Relaxed structures from a DFT study of interstitial W in GaN (P63mc)

They can include metastable forms and reference structures, such as a clean host or a free molecule. Learned potentials proposed many of the starting structures, and made any amorphous part.

A periodic cell (Ga36N36W, charge +4), relaxed in DD-RSH-CAM:
73
Lattice="9.5516 0 0 4.7758 8.2719 0 0 0 10.3689" pbc="T T T"
Ga 3.202 1.812 0.032
Ga 6.361 1.813 0.031
Ga 4.781 4.541 0.011
W 9.557 0.508 0.987
N 7.955 4.602 1.947
N 11.153 4.6 1.948
N 6.271 7.447 1.887
N 9.554 7.368 1.939
N 12.842 7.446 1.878
N 3.209 1.855 1.978
N 6.348 1.855 1.977
N 4.779 4.594 1.953
N 9.557 1.836 2.151
Ga 4.779 0.928 2.614
Ga 3.202 3.689 2.613
Ga 6.355 3.69 2.613
Ga 7.981 6.44 2.57
Ga 11.125 6.438 2.571
Ga 9.553 3.795 2.662
Ga 4.78 6.365 2.662
Ga 1.831 0.916 2.826
Ga 7.725 0.916 2.825
N 3.202 3.672 4.548
N 6.362 3.672 4.549
N 7.95 6.459 4.499
N 11.166 6.459 4.5
N 4.783 0.928 4.554
N 9.557 3.691 4.586
N 4.782 6.431 4.574
N 1.608 0.925 4.685
N 7.956 0.924 4.683
Ga 7.928 4.617 5.146
Ga 11.187 4.616 5.146
Ga 3.234 1.868 5.245
Ga 6.329 1.868 5.246
Ga 9.557 1.868 5.234
Ga 4.782 4.583 5.211
Ga 6.373 7.318 5.218
Ga 12.743 7.318 5.219
Ga 9.558 7.363 5.161
N 7.913 4.604 7.078
N 11.192 4.602 7.077
N 9.554 7.345 7.109
N 3.203 1.827 7.181
N 6.351 1.829 7.182
N 4.777 4.569 7.162
N 6.37 7.306 7.164
N 12.737 7.306 7.164
N 9.553 1.846 7.305
Ga 9.552 3.849 7.613
Ga 1.673 0.844 7.697
Ga 7.882 0.846 7.699
Ga 7.99 6.407 7.727
Ga 11.118 6.407 7.726
Ga 4.778 0.892 7.803
Ga 3.189 3.667 7.793
Ga 6.366 3.668 7.793
Ga 4.778 6.39 7.771
Ga 9.559 1.99 9.423
N 9.557 3.801 9.59
N 3.178 3.636 9.748
N 6.386 3.638 9.748
N 8.046 6.35 9.681
N 11.073 6.351 9.681
N 1.567 0.835 9.799
N 7.997 0.835 9.798
N 4.782 0.894 9.754
N 4.783 6.426 9.759
Ga 6.51 7.173 10.227
Ga 12.608 7.174 10.225
Ga 7.969 4.543 10.365
Ga 11.145 4.543 10.364
Ga 9.559 7.339 10.361

A periodic cell (Ga36N36W, charge +3, net moment 3 μB), relaxed in DD-RSH-CAM:
73
Lattice="9.5516 0 0 4.7758 8.2719 0 0 0 10.3689" pbc="T T T"
Ga 3.198 1.843 0.043
Ga 6.365 1.842 0.042
Ga 7.972 4.548 0.019
Ga 11.14 4.547 0.017
Ga 4.781 4.574 0.025
Ga 9.557 7.357 0.006
W 9.552 0.225 0.834
N 6.334 7.413 1.928
N 9.554 7.363 1.946
N 12.778 7.413 1.92
N 3.196 1.848 1.985
N 6.364 1.849 1.984
N 4.779 4.593 1.962
N 7.962 4.598 1.958
N 11.147 4.597 1.956
N 9.56 1.775 2.174
Ga 4.78 0.928 2.613
Ga 3.194 3.683 2.611
Ga 6.364 3.684 2.611
Ga 9.556 3.668 2.604
Ga 7.98 6.436 2.591
Ga 11.13 6.436 2.589
Ga 4.78 6.36 2.67
Ga 1.698 0.99 2.791
Ga 7.864 0.993 2.789
N 7.96 6.448 4.523
N 11.158 6.448 4.521
N 4.784 0.929 4.555
N 3.205 3.677 4.551
N 6.361 3.677 4.553
N 9.558 3.675 4.572
N 4.783 6.434 4.58
N 1.616 0.923 4.695
N 7.95 0.924 4.692
Ga 7.946 4.603 5.137
Ga 11.17 4.603 5.136
Ga 3.23 1.862 5.232
Ga 6.335 1.863 5.232
Ga 9.558 1.857 5.229
Ga 4.782 4.589 5.215
Ga 6.382 7.329 5.208
Ga 12.735 7.329 5.207
Ga 9.558 7.367 5.159
N 7.921 4.601 7.079
N 11.184 4.599 7.078
N 9.553 7.361 7.109
N 3.208 1.842 7.176
N 6.346 1.843 7.176
N 4.777 4.59 7.172
N 6.374 7.312 7.163
N 12.732 7.311 7.162
N 9.553 1.846 7.317
Ga 9.552 3.83 7.624
Ga 1.676 0.858 7.702
Ga 7.879 0.858 7.7
Ga 7.994 6.409 7.709
Ga 11.112 6.408 7.708
Ga 4.778 0.908 7.806
Ga 3.188 3.678 7.792
Ga 6.366 3.678 7.792
Ga 4.778 6.417 7.777
Ga 9.556 1.997 9.483
N 9.555 3.803 9.608
N 3.185 3.672 9.748
N 6.379 3.671 9.749
N 8.074 6.346 9.664
N 11.039 6.346 9.663
N 1.598 0.871 9.756
N 4.782 0.912 9.76
N 7.964 0.866 9.752
N 4.781 6.48 9.785
Ga 6.574 7.178 10.233
Ga 12.54 7.174 10.226

A periodic cell (Ga36N36W, charge +2, net moment 2 μB), relaxed in DD-RSH-CAM:
73
Lattice="9.5516 0 0 4.7758 8.2719 0 0 0 10.3689" pbc="T T T"
Ga 6.32 1.877 0.013
Ga 9.515 1.864 0.03
Ga 7.904 4.62 0.013
N 11.098 4.444 1.74
N 12.849 7.467 1.741
N 3.166 1.804 1.946
N 4.74 4.611 1.948
W 11.189 6.413 1.882
N 6.388 7.381 1.943
N 9.488 7.382 1.858
N 6.331 1.848 1.968
N 9.52 1.857 1.978
N 7.925 4.613 1.969
Ga 3.158 3.617 2.486
Ga 4.815 6.479 2.483
Ga 1.557 0.938 2.583
Ga 4.755 0.928 2.599
Ga 7.931 0.951 2.586
Ga 6.333 3.691 2.584
Ga 9.51 3.687 2.586
Ga 7.941 6.439 2.596
Ga 12.26 5.794 3.92
N 4.728 0.942 4.545
N 1.537 0.953 4.531
N 7.903 0.968 4.549
N 6.316 3.708 4.533
N 9.487 3.708 4.549
N 3.077 3.809 4.529
N 4.609 6.462 4.523
N 7.917 6.467 4.54
Ga 3.13 1.853 5.168
Ga 6.307 1.882 5.185
Ga 9.5 1.872 5.172
Ga 4.781 4.593 5.233
Ga 7.894 4.629 5.183
Ga 6.328 7.396 5.167
N 11.152 6.433 5.302
Ga 9.485 7.393 5.254
Ga 10.943 4.466 5.489
Ga 12.747 7.599 5.49
N 3.129 1.866 7.101
N 6.312 1.874 7.127
N 9.502 1.864 7.112
N 4.727 4.619 7.143
N 7.896 4.618 7.124
N 6.313 7.381 7.099
N 9.444 7.409 7.209
N 11.072 4.53 7.359
N 12.753 7.443 7.359
Ga 11.081 6.468 7.664
Ga 1.536 0.948 7.761
Ga 4.72 0.97 7.768
Ga 7.912 1.039 7.828
Ga 3.178 3.657 7.802
Ga 6.32 3.7 7.79
Ga 9.422 3.655 7.827
Ga 4.787 6.442 7.8
Ga 7.883 6.45 7.767
N 1.547 0.948 9.72
N 4.74 0.976 9.71
N 7.919 1.021 9.733
N 3.193 3.665 9.723
N 6.329 3.701 9.736
N 9.448 3.67 9.733
N 4.794 6.435 9.72
N 7.895 6.438 9.708
N 11.104 6.463 9.746
Ga 11.093 4.528 10.149
Ga 12.775 7.438 10.147
Ga 9.451 7.412 10.218
Ga 3.147 1.841 10.358
Ga 4.75 4.612 10.356
Ga 6.349 7.386 10.354

A periodic cell (Ga36N36W, charge +1, net moment 1 μB), relaxed in DD-RSH-CAM:
73
Lattice="9.5516 0 0 4.7758 8.2719 0 0 0 10.3689" pbc="T T T"
Ga 3.141 1.852 0
Ga 6.316 1.873 0.013
Ga 9.507 1.867 0.039
Ga 7.901 4.622 0.013
N 11.093 4.415 1.738
N 12.892 7.481 1.721
N 9.471 7.386 1.792
W 11.241 6.41 1.882
N 6.386 7.375 1.948
N 3.168 1.811 1.955
N 6.331 1.847 1.967
N 9.514 1.855 1.986
N 4.742 4.607 1.953
N 7.921 4.61 1.969
Ga 3.147 3.634 2.51
Ga 4.808 6.472 2.504
Ga 1.557 0.937 2.581
Ga 4.76 0.893 2.583
Ga 7.923 0.932 2.595
Ga 6.332 3.687 2.584
Ga 9.517 3.694 2.588
Ga 7.968 6.448 2.578
Ga 12.177 5.869 3.945
N 4.74 0.932 4.535
N 1.541 0.952 4.533
N 6.311 3.71 4.536
N 3.082 3.785 4.542
N 4.633 6.474 4.538
N 7.932 6.462 4.529
N 7.913 0.975 4.562
N 9.49 3.705 4.556
Ga 3.141 1.843 5.164
Ga 6.31 1.88 5.183
Ga 9.507 1.875 5.176
Ga 4.764 4.602 5.222
Ga 7.898 4.627 5.18
Ga 6.345 7.394 5.162
Ga 9.504 7.383 5.239
N 11.169 6.42 5.424
Ga 10.966 4.434 5.491
Ga 12.785 7.606 5.5
N 3.129 1.865 7.101
N 6.313 1.874 7.126
N 9.505 1.863 7.117
N 4.723 4.619 7.14
N 7.895 4.616 7.122
N 6.314 7.382 7.097
N 9.423 7.419 7.192
N 11.071 4.502 7.358
N 12.775 7.457 7.363
Ga 11.077 6.465 7.616
Ga 1.539 0.947 7.765
Ga 4.716 0.968 7.766
Ga 7.914 1.041 7.835
Ga 3.176 3.654 7.811
Ga 6.316 3.701 7.79
Ga 9.425 3.654 7.836
Ga 4.792 6.442 7.803
Ga 7.882 6.451 7.764
N 11.069 6.482 9.646
N 1.543 0.95 9.726
N 4.73 0.99 9.701
N 7.914 1.015 9.738
N 3.184 3.674 9.728
N 6.323 3.7 9.736
N 9.447 3.674 9.739
N 4.787 6.431 9.718
N 7.875 6.436 9.697
Ga 12.74 7.41 10.136
Ga 11.092 4.573 10.163
Ga 9.444 7.412 10.204
Ga 4.742 4.614 10.365
Ga 6.337 7.384 10.361

A periodic cell (Ga36N36W), relaxed in DD-RSH-CAM:
73
Lattice="9.5516 0 0 4.7758 8.2719 0 0 0 10.3689" pbc="T T T"
Ga 3.165 1.858 0.043
Ga 6.344 1.867 0.016
Ga 9.525 1.859 0.038
Ga 4.764 4.605 0.017
Ga 7.922 4.604 0.017
Ga 6.346 7.365 0.037
N 11.113 4.416 1.657
N 9.353 7.461 1.66
N 12.877 7.461 1.661
W 11.116 6.447 1.755
N 6.339 1.84 1.969
N 3.167 1.858 1.99
N 9.515 1.858 1.983
N 4.739 4.612 1.971
N 7.936 4.61 1.972
N 6.341 7.355 1.982
Ga 1.565 0.933 2.581
Ga 4.753 0.886 2.581
Ga 7.928 0.887 2.577
Ga 3.118 3.717 2.58
Ga 6.338 3.687 2.587
Ga 9.56 3.717 2.576
Ga 4.71 6.465 2.576
Ga 7.973 6.463 2.575
Ga 11.12 6.45 3.875
N 1.569 0.936 4.534
N 6.344 3.692 4.535
N 4.746 0.905 4.56
N 7.941 0.905 4.556
N 3.129 3.705 4.56
N 9.56 3.706 4.555
N 4.728 6.469 4.555
N 7.962 6.471 4.554
Ga 6.343 1.849 5.163
Ga 3.155 1.853 5.157
Ga 9.533 1.853 5.154
Ga 4.746 4.614 5.164
Ga 7.941 4.615 5.161
Ga 6.345 7.375 5.154
Ga 11.121 4.445 5.442
Ga 9.383 7.455 5.44
Ga 12.857 7.454 5.439
N 11.122 6.45 5.63
N 3.147 1.846 7.103
N 9.534 1.845 7.099
N 6.34 1.86 7.11
N 4.756 4.603 7.11
N 7.921 4.602 7.106
N 6.34 7.378 7.099
N 11.114 4.485 7.357
N 9.415 7.426 7.354
N 12.815 7.427 7.351
Ga 11.116 6.448 7.674
Ga 1.565 0.933 7.776
Ga 4.736 1.01 7.794
Ga 7.944 1.011 7.792
Ga 3.218 3.64 7.795
Ga 9.46 3.64 7.792
Ga 6.34 3.689 7.774
Ga 4.823 6.418 7.793
Ga 7.857 6.416 7.792
N 1.57 0.936 9.743
N 4.753 1.018 9.703
N 7.936 1.021 9.701
N 3.233 3.653 9.704
N 6.343 3.692 9.731
N 9.455 3.654 9.7
N 4.826 6.407 9.701
N 7.866 6.405 9.7
N 11.124 6.455 9.723
Ga 11.118 4.494 10.122
Ga 9.423 7.428 10.124
Ga 12.82 7.431 10.124

A periodic cell (Ga36N36W, charge +6), relaxed in DD-RSH-CAM:
73
Lattice="9.5516 0 0 4.7758 8.2719 0 0 0 10.3689" pbc="T T T"
Ga 6.358 1.857 0.019
Ga 4.788 4.578 0.02
Ga 7.955 4.593 0.003
Ga 3.201 1.847 0.063
W 0.248 0.131 1.127
N 12.939 7.466 1.843
N 11.174 4.589 1.942
N 9.566 7.377 1.943
N 9.654 1.711 2.031
N 3.232 1.863 2.001
N 6.383 1.857 1.96
N 4.803 4.592 1.962
N 7.975 4.6 1.951
N 6.316 7.496 2.038
Ga 4.814 0.936 2.619
Ga 3.22 3.695 2.62
Ga 6.385 3.682 2.617
Ga 9.575 3.752 2.612
Ga 8.043 6.409 2.615
Ga 11.089 6.398 2.583
Ga 7.796 0.97 2.783
Ga 4.739 6.257 2.788
Ga 1.86 1.072 2.962
N 6.375 3.678 4.546
N 9.578 3.671 4.54
N 7.97 6.456 4.542
N 11.185 6.455 4.49
N 4.798 0.941 4.551
N 7.975 0.933 4.648
N 3.215 3.683 4.552
N 4.797 6.436 4.651
N 1.619 0.933 4.797
Ga 7.957 4.591 5.133
Ga 11.19 4.609 5.15
Ga 9.589 7.384 5.149
Ga 6.347 1.874 5.236
Ga 4.798 4.556 5.238
Ga 12.727 7.347 5.215
Ga 3.289 1.897 5.272
Ga 9.534 1.891 5.252
Ga 6.406 7.309 5.252
N 7.94 4.58 7.061
N 11.189 4.608 7.086
N 9.588 7.382 7.085
N 3.22 1.857 7.202
N 6.349 1.851 7.174
N 4.78 4.569 7.176
N 12.715 7.339 7.153
N 9.533 1.866 7.313
N 6.384 7.319 7.316
Ga 1.638 0.946 7.532
Ga 7.869 0.875 7.707
Ga 9.568 3.836 7.659
Ga 4.692 6.374 7.706
Ga 8.111 6.362 7.657
Ga 11.115 6.415 7.723
Ga 4.788 0.913 7.818
Ga 3.186 3.687 7.818
Ga 6.38 3.681 7.799
Ga 9.498 1.994 9.53
Ga 6.479 7.229 9.514
N 9.554 3.803 9.636
N 8.071 6.37 9.635
N 6.381 3.684 9.749
N 11.065 6.387 9.686
N 4.762 0.923 9.766
N 7.993 0.881 9.784
N 3.181 3.661 9.766
N 4.762 6.487 9.791
N 1.452 0.836 9.946
Ga 12.583 7.267 10.144
Ga 11.151 4.574 10.365
Ga 9.537 7.368 10.364

A periodic cell (Ga36N36W, charge +4, net moment 2 μB), relaxed in DD-RSH-CAM:
73
Lattice="9.5516 0 0 4.7758 8.2719 0 0 0 10.3689" pbc="T T T"
Ga 3.18 1.823 0.049
Ga 6.345 1.842 0.033
Ga 4.767 4.55 0.018
Ga 7.967 4.548 0.01
Ga 11.137 4.545 0.006
Ga 9.555 7.351 0.002
W 9.541 0.341 0.915
N 6.329 7.436 1.936
N 9.57 7.367 1.943
N 12.855 7.441 1.857
N 3.212 1.849 1.986
N 6.367 1.856 1.978
N 4.782 4.593 1.955
N 7.963 4.603 1.953
N 11.153 4.591 1.95
N 9.627 1.777 2.151
Ga 4.789 0.928 2.617
Ga 3.204 3.683 2.615
Ga 6.365 3.691 2.613
Ga 9.553 3.717 2.624
Ga 7.998 6.439 2.596
Ga 11.131 6.426 2.574
Ga 4.81 6.35 2.675
Ga 1.774 0.968 2.837
Ga 7.807 0.979 2.807
N 6.365 3.677 4.549
N 7.967 6.451 4.522
N 11.174 6.456 4.501
N 4.788 0.93 4.557
N 3.208 3.671 4.552
N 9.56 3.679 4.572
N 4.791 6.431 4.579
N 1.621 0.921 4.716
N 7.964 0.926 4.681
Ga 7.941 4.609 5.141
Ga 11.182 4.608 5.133
Ga 6.333 1.869 5.234
Ga 9.567 1.866 5.233
Ga 4.784 4.582 5.215
Ga 6.388 7.32 5.218
Ga 12.747 7.321 5.208
Ga 9.566 7.367 5.161
Ga 3.238 1.864 5.25
N 7.912 4.607 7.079
N 11.187 4.603 7.07
N 9.551 7.355 7.11
N 3.194 1.832 7.194
N 6.339 1.839 7.175
N 4.772 4.577 7.168
N 6.37 7.307 7.169
N 12.735 7.307 7.162
N 9.544 1.851 7.316
Ga 9.55 3.859 7.613
Ga 1.661 0.845 7.692
Ga 7.866 0.85 7.677
Ga 7.99 6.412 7.723
Ga 11.109 6.407 7.708
Ga 4.771 0.9 7.808
Ga 3.183 3.672 7.793
Ga 6.363 3.676 7.792
Ga 4.782 6.399 7.769
Ga 9.514 2.007 9.402
N 9.548 3.807 9.6
N 3.167 3.644 9.748
N 6.374 3.665 9.747
N 8.054 6.356 9.678
N 11.05 6.351 9.668
N 1.495 0.838 9.818
N 4.763 0.906 9.761
N 7.967 0.875 9.773
N 4.777 6.45 9.772
Ga 12.577 7.187 10.159
Ga 6.53 7.14 10.27

A periodic cell (Ga36N36W, charge +2), relaxed in DD-RSH-CAM:
73
Lattice="9.5516 0 0 4.7758 8.2719 0 0 0 10.3689" pbc="T T T"
Ga 6.311 1.879 0.014
Ga 9.511 1.866 0.037
Ga 7.895 4.626 0.014
N 11.094 4.441 1.781
W 11.344 6.344 1.815
N 9.546 7.344 1.799
N 12.863 7.479 1.786
N 3.176 1.793 1.949
N 4.739 4.61 1.949
N 6.403 7.379 1.946
N 6.328 1.852 1.969
N 9.52 1.86 1.988
N 7.92 4.614 1.97
Ga 3.181 3.6 2.507
Ga 4.849 6.462 2.508
Ga 1.562 0.935 2.587
Ga 4.771 0.874 2.578
Ga 7.921 0.979 2.607
Ga 6.333 3.691 2.587
Ga 9.488 3.69 2.603
Ga 7.993 6.451 2.576
Ga 12.229 5.816 3.93
N 4.735 0.935 4.531
N 1.538 0.953 4.534
N 6.312 3.71 4.535
N 3.076 3.806 4.53
N 4.614 6.466 4.526
N 7.926 6.464 4.527
N 7.907 0.977 4.563
N 9.481 3.704 4.56
Ga 3.137 1.844 5.164
Ga 6.303 1.883 5.188
Ga 9.504 1.872 5.185
Ga 4.776 4.596 5.234
Ga 7.891 4.632 5.186
Ga 6.34 7.394 5.164
Ga 9.49 7.389 5.243
N 11.162 6.427 5.348
Ga 10.945 4.45 5.495
Ga 12.761 7.606 5.497
N 3.125 1.868 7.098
N 6.309 1.876 7.13
N 9.5 1.865 7.123
N 4.72 4.622 7.146
N 7.891 4.619 7.127
N 6.308 7.383 7.096
N 9.424 7.419 7.191
N 11.066 4.521 7.365
N 12.756 7.451 7.367
Ga 11.064 6.474 7.622
Ga 1.535 0.948 7.762
Ga 4.714 0.971 7.766
Ga 7.908 1.045 7.836
Ga 3.174 3.655 7.805
Ga 6.314 3.703 7.791
Ga 9.416 3.656 7.835
Ga 4.787 6.445 7.801
Ga 7.877 6.453 7.765
N 1.54 0.951 9.723
N 4.729 0.993 9.702
N 7.914 1.012 9.749
N 3.176 3.674 9.731
N 6.321 3.704 9.738
N 9.45 3.676 9.747
N 4.777 6.441 9.729
N 7.871 6.438 9.699
N 11.051 6.491 9.679
Ga 11.091 4.567 10.118
Ga 12.737 7.414 10.1
Ga 9.424 7.425 10.219
Ga 3.139 1.846 10.361
Ga 4.739 4.616 10.36
Ga 6.339 7.389 10.357

A periodic cell (Ga36N36W, charge +1, net moment 3 μB), relaxed in DD-RSH-CAM:
73
Lattice="9.5516 0 0 4.7758 8.2719 0 0 0 10.3689" pbc="T T T"
Ga 3.148 1.843 -0.001
Ga 6.32 1.876 0.011
Ga 9.511 1.865 0.031
Ga 7.906 4.622 0.01
N 11.052 4.416 1.749
N 9.402 7.445 1.808
N 12.845 7.507 1.77
N 4.76 4.609 1.932
N 6.366 7.386 1.948
N 3.152 1.839 1.953
N 6.323 1.861 1.965
N 9.513 1.86 1.977
N 7.915 4.618 1.966
W 11.123 6.423 1.954
Ga 3.138 3.674 2.479
Ga 4.774 6.48 2.466
Ga 1.554 0.947 2.582
Ga 4.74 0.942 2.586
Ga 7.923 0.959 2.581
Ga 6.329 3.698 2.581
Ga 9.493 3.682 2.584
Ga 7.926 6.453 2.586
Ga 12.29 5.783 3.919
N 1.542 0.949 4.535
N 4.739 0.931 4.54
N 6.319 3.707 4.537
N 4.646 6.468 4.541
N 7.931 6.462 4.538
N 7.909 0.969 4.552
N 9.491 3.702 4.554
N 3.095 3.762 4.556
Ga 3.141 1.839 5.172
Ga 6.313 1.877 5.18
Ga 9.505 1.868 5.173
Ga 4.78 4.592 5.236
Ga 7.902 4.626 5.18
Ga 6.342 7.391 5.168
Ga 9.508 7.379 5.237
N 11.18 6.416 5.32
Ga 10.972 4.442 5.472
Ga 12.776 7.59 5.476
N 3.135 1.856 7.112
N 6.319 1.87 7.124
N 9.505 1.858 7.116
N 7.901 4.614 7.122
N 6.32 7.377 7.107
N 4.728 4.619 7.153
N 9.452 7.403 7.193
N 11.077 4.511 7.34
N 12.768 7.446 7.341
Ga 11.096 6.456 7.639
Ga 1.541 0.943 7.766
Ga 4.727 0.961 7.764
Ga 7.917 1.027 7.833
Ga 3.176 3.651 7.81
Ga 6.324 3.697 7.787
Ga 9.433 3.652 7.827
Ga 4.787 6.447 7.813
Ga 7.893 6.448 7.764
N 1.548 0.949 9.725
N 4.741 0.982 9.7
N 7.916 1.011 9.738
N 3.187 3.669 9.729
N 6.332 3.701 9.728
N 9.451 3.672 9.731
N 4.785 6.443 9.733
N 7.894 6.439 9.701
N 11.104 6.459 9.677
Ga 11.093 4.554 10.176
Ga 9.468 7.409 10.211
Ga 12.745 7.42 10.196
Ga 4.751 4.614 10.354
Ga 6.35 7.387 10.362

A periodic cell (Ga36N36W, charge +3, net moment 1 μB), relaxed in DD-RSH-CAM:
73
Lattice="9.5516 0 0 4.7758 8.2719 0 0 0 10.3689" pbc="T T T"
Ga 3.184 1.81 0.043
Ga 6.338 1.825 0.029
Ga 11.137 4.541 0.003
Ga 4.77 4.567 0.014
Ga 7.963 4.552 0.008
W 9.536 0.432 0.879
N 6.36 7.421 1.944
N 9.57 7.362 1.942
N 12.824 7.435 1.865
N 3.215 1.85 1.988
N 6.363 1.858 1.978
N 4.783 4.606 1.954
N 7.97 4.594 1.955
N 11.15 4.588 1.952
N 9.634 1.774 2.202
Ga 4.789 0.924 2.612
Ga 3.207 3.686 2.609
Ga 6.362 3.694 2.607
Ga 9.556 3.705 2.635
Ga 4.804 6.393 2.64
Ga 7.995 6.438 2.593
Ga 11.143 6.436 2.564
Ga 1.773 0.942 2.824
Ga 7.812 0.958 2.787
N 3.21 3.673 4.549
N 6.365 3.678 4.547
N 7.971 6.447 4.525
N 11.172 6.453 4.498
N 4.789 0.924 4.554
N 9.562 3.678 4.585
N 4.792 6.438 4.564
N 1.629 0.919 4.712
N 7.96 0.926 4.67
Ga 7.942 4.608 5.147
Ga 11.184 4.609 5.135
Ga 3.239 1.863 5.247
Ga 6.337 1.866 5.229
Ga 9.568 1.855 5.235
Ga 4.785 4.594 5.207
Ga 6.388 7.321 5.22
Ga 12.748 7.323 5.204
Ga 9.567 7.361 5.165
N 7.912 4.604 7.082
N 11.188 4.599 7.071
N 9.55 7.349 7.115
N 3.199 1.834 7.184
N 6.336 1.839 7.165
N 4.773 4.585 7.165
N 6.369 7.313 7.166
N 12.732 7.307 7.15
N 9.54 1.845 7.318
Ga 9.551 3.836 7.609
Ga 7.864 0.85 7.699
Ga 1.662 0.855 7.727
Ga 7.982 6.411 7.733
Ga 11.114 6.403 7.718
Ga 4.771 0.899 7.805
Ga 3.187 3.671 7.792
Ga 6.36 3.673 7.79
Ga 4.779 6.411 7.78
Ga 9.502 2.011 9.484
N 9.546 3.822 9.58
N 7.89 0.835 9.727
N 3.175 3.644 9.75
N 6.372 3.658 9.748
N 11.05 6.338 9.671
N 8.041 6.35 9.684
N 1.581 0.822 9.772
N 4.761 0.897 9.757
N 4.772 6.467 9.773
Ga 12.563 7.198 10.207
Ga 6.534 7.177 10.299
Ga 9.551 7.34 10.365

A periodic cell (Ga36N36W, charge +2, net moment 2 μB), relaxed in HSE06:
73
Lattice="9.5516 0 0 4.7758 8.2719 0 0 0 10.3689" pbc="T T T"
Ga 7.912 4.634 0.013
Ga 11.108 4.621 0.031
Ga 9.496 7.377 0.014
N 9.667 1.952 1.746
N 12.691 7.202 1.746
W 8.004 0.9 1.878
N 3.206 1.867 1.942
N 6.305 1.867 1.859
N 4.758 4.56 1.945
N 6.332 7.368 1.948
N 7.924 4.605 1.967
N 11.111 4.615 1.978
N 9.518 7.37 1.968
Ga 1.634 0.964 2.487
Ga 4.751 6.372 2.49
Ga 4.758 0.924 2.597
Ga 3.148 3.695 2.583
Ga 6.347 3.685 2.6
Ga 9.524 3.708 2.588
Ga 7.925 6.448 2.584
Ga 11.102 6.445 2.588
Ga 9.075 0.28 3.913
N 1.43 0.948 4.524
N 4.732 0.953 4.539
N 3.129 3.71 4.53
N 6.318 3.699 4.543
N 9.495 3.725 4.548
N 7.907 6.465 4.532
N 11.079 6.465 4.548
N 4.671 6.561 4.529
Ga 3.144 1.881 5.168
Ga 4.721 4.61 5.17
Ga 7.898 4.639 5.186
Ga 11.093 4.629 5.174
Ga 6.373 7.351 5.232
Ga 9.485 7.387 5.184
N 7.964 0.92 5.291
Ga 6.3 1.879 5.25
Ga 9.562 2.084 5.485
Ga 12.536 7.225 5.485
N 3.13 1.867 7.099
N 4.721 4.622 7.101
N 7.904 4.632 7.126
N 11.095 4.621 7.113
N 6.319 7.376 7.142
N 9.488 7.376 7.123
N 6.261 1.894 7.206
N 9.567 1.927 7.354
N 12.665 7.29 7.355
Ga 7.896 0.954 7.671
Ga 1.602 0.927 7.798
Ga 4.7 0.935 7.767
Ga 3.128 3.705 7.763
Ga 6.312 3.727 7.769
Ga 9.503 3.795 7.827
Ga 4.77 6.415 7.801
Ga 11.015 6.413 7.826
Ga 7.912 6.457 7.791
N 1.609 0.92 9.719
N 4.711 0.923 9.707
N 7.92 0.949 9.749
N 3.139 3.705 9.72
N 6.332 3.733 9.709
N 9.51 3.777 9.733
N 4.784 6.423 9.722
N 11.041 6.428 9.732
N 7.921 6.458 9.735
Ga 6.265 1.898 10.221
Ga 9.592 1.923 10.153
Ga 12.685 7.284 10.156
Ga 3.165 1.872 10.355
Ga 4.738 4.599 10.358
Ga 6.342 7.369 10.357

A periodic cell (Ga36N36W, charge +3, net moment 3 μB), relaxed in DD-RSH-CAM:
73
Lattice="9.5516 0 0 4.7758 8.2719 0 0 0 10.3689" pbc="T T T"
Ga 3.189 1.816 0.025
Ga 6.38 1.79 0.019
Ga 9.548 1.79 0.017
Ga 7.965 4.6 0.006
Ga 6.381 7.358 0.043
Ga 9.549 7.357 0.042
W 12.736 5.739 0.834
N 7.963 4.606 1.946
N 4.742 4.656 1.928
N 11.186 4.655 1.92
N 3.187 1.836 1.962
N 6.37 1.84 1.958
N 9.555 1.84 1.956
N 6.38 7.363 1.985
N 9.547 7.364 1.984
N 12.744 7.289 2.174
Ga 1.602 0.926 2.611
Ga 4.772 0.926 2.611
Ga 7.964 0.91 2.604
Ga 6.388 3.679 2.591
Ga 9.538 3.679 2.589
Ga 7.964 6.442 2.613
Ga 3.188 3.603 2.67
Ga 4.882 6.505 2.791
Ga 11.048 6.508 2.789
N 6.368 3.691 4.523
N 9.566 3.691 4.521
N 1.613 0.92 4.551
N 4.769 0.92 4.553
N 7.966 0.918 4.572
N 3.191 3.677 4.58
N 7.968 6.444 4.555
N 4.8 6.438 4.695
N 11.134 6.438 4.692
Ga 6.354 1.846 5.137
Ga 9.579 1.845 5.136
Ga 3.19 1.831 5.215
Ga 4.79 4.571 5.208
Ga 7.966 4.609 5.159
Ga 11.143 4.571 5.207
Ga 6.414 7.377 5.232
Ga 9.519 7.377 5.232
Ga 12.742 7.372 5.229
N 6.329 1.844 7.079
N 9.592 1.842 7.078
N 7.961 4.603 7.109
N 3.185 1.833 7.172
N 4.782 4.555 7.163
N 11.14 4.554 7.162
N 6.392 7.357 7.176
N 9.53 7.358 7.176
N 12.737 7.361 7.317
Ga 7.96 1.073 7.624
Ga 6.402 3.652 7.709
Ga 9.52 3.651 7.708
Ga 4.86 6.372 7.702
Ga 11.063 6.372 7.7
Ga 1.596 0.921 7.792
Ga 4.774 0.921 7.792
Ga 3.186 3.659 7.777
Ga 7.962 6.423 7.806
Ga 12.74 7.511 9.483
N 7.963 1.046 9.608
N 1.593 0.914 9.748
N 4.787 0.914 9.749
N 6.482 3.588 9.664
N 9.447 3.589 9.663
N 3.189 3.723 9.785
N 4.782 6.386 9.756
N 7.966 6.427 9.76
N 11.148 6.381 9.752
Ga 4.982 4.421 10.233
Ga 10.948 4.417 10.226
